Relaxed structures: RbLiS

In RbLiS, every S atom was replaced by O or Se. Each began in the structure of RbLiS, and the atoms and the lattice relaxed within its symmetry.

RbLiS (P4/nmm), relaxed in LDA (Quantum ESPRESSO):
{"group": "P4/nmm", "origin": 2, "cell": {"a": 4.287, "c": 7.048}, "sites": [["Li", "2a", 0.25, 0.75, 0], ["Rb", "2c", 0.25, 0.25, 0.3431], ["S", "2c", 0.25, 0.25, 0.8226]]}

RbLiO (P4/nmm), relaxed in LDA (Quantum ESPRESSO):
{"group": "P4/nmm", "origin": 2, "cell": {"a": 3.45, "c": 7.159}, "sites": [["Li", "2a", 0.25, 0.75, 0], ["O", "2c", 0.25, 0.25, 0.8608], ["Rb", "2c", 0.25, 0.25, 0.3141]]}

RbLiSe (P4/nmm), held on the lattice of RbLiS, relaxed in PBEsol (VASP):
{"group": "P4/nmm", "origin": 2, "cell": {"a": 4.366, "c": 7.194}, "sites": [["Li", "2a", 0.25, 0.75, 0], ["Rb", "2c", 0.25, 0.25, 0.3475], ["Se", "2c", 0.25, 0.25, 0.8159]]}

RbLiSe (P4/nmm), held on the lattice of RbLiS, relaxed in LDA (Quantum ESPRESSO):
{"group": "P4/nmm", "origin": 2, "cell": {"a": 4.286, "c": 7.047}, "sites": [["Li", "2a", 0.25, 0.75, 0], ["Rb", "2c", 0.25, 0.25, 0.3493], ["Se", "2c", 0.25, 0.25, 0.8161]]}
